Computed properties of CaMnAl6 (P4/mmm)

CaMnAl6 was built from SrCuAl6 (P4/mmm) by replacing Cu by Mn, then replacing Sr by Ca.

The geometry is from PBEsol (VASP, 520 eV cutoff) under symmetry constraints. Values from the hybrid HSE06 (our DFT code) follow a separate relaxation.

Computing times, on virtual CPUs of a shared AMD EPYC server
Method | k-points | One run
PBEsol (VASP) | 9×9×5 | not given
r2SCAN (our DFT code) | 9×9×5 | 42 s on 1 CPU
HSE06 (our DFT code) | 7×7×4 | 2 min on 4 CPUs
PBEsol+DMFT (w2dynamics) | 8×8×4 | not given
One run is the wall time to compute the 8-atom cell from scratch, at fixed geometry with those k-points, plus any analysis of its bands, orbitals and charges, which differs between methods. DMFT's k-points and times are for primitive cells, which can have fewer atoms, and one run covers its bands and all the iterations of its loop.

A machine-learned potential finds that this structure, once disturbed, distorts and gains at least 28 meV per atom. The formation energy's elemental references include antiferromagnetic fcc Mn. The anisotropy is the energy with the spins across an axis, as a mean over such directions, less that with them along it. Here that axis is the crystal's main axis of symmetry. It is the spin-orbit part alone, with no dipolar or shape energy, for a perfectly ordered crystal at 0 K, from the magnetic force theorem on a finer k-mesh than the one listed (in the first method, 16×16×7). In tests on 17 metals, PBEsol gave the measured sign for 16, but came within a factor of two for only 10. HSE06 tends to make a metal's bands too wide and its moments too large, so a GGA is often nearer to measurement. Bulk CaMnAl6 was computed with parallel spins. At its relaxed geometry under PBEsol, the lower of two antiparallel starts ends within 15 meV per magnetic atom, so the true order is left open.

The crystal is tetragonal (P4/mmm). Its primitive cell in JSON:
{"lattice_angstrom": [[4.1009, 0.0, 0.0], [0.0, 4.1009, 0.0], [0.0, 0.0, 8.9443]], "species": ["Al", "Al", "Al", "Al", "Al", "Al", "Mn", "Ca"], "fractional": [[0.5, 0.5, 0.1423], [0.5, 0.5, 0.8577], [0.0, 0.5, 0.3366], [0.0, 0.5, 0.6634], [0.5, 0.0, 0.3366], [0.5, 0.0, 0.6634], [0.0, 0.0, 0.5], [0.0, 0.0, 0.0]]}

At 0 K, LDA in our DFT code finds no imaginary vibration at the zone centre.

Property | Method and value
Formation energy (eV/atom) | PBEsol gives −0.096
Spin moment per atom (μB) | PBEsol gives 0.30, HSE06 gives 0.43
Volume per atom (Å³) | PBEsol gives 18.80
Magnetocrystalline anisotropy (positive for an easy axis), in meV/atom | PBEsol gives −0.025

It has no band gap in PBEsol, and the states at the Fermi level are mainly Mn d and Al p. It has none in HSE06 either. Dynamical mean-field theory (PBEsol+DMFT in w2dynamics; U = 6 eV and J = 0.76 eV on Mn d) describes the paramagnet at 600 K. Such results depend on U and J. The paramagnet is a bad metal, in which d electrons of Mn scatter too strongly to form quasiparticles, so it has no mass enhancement. It has unscreened d moments of up to 2.3 μB.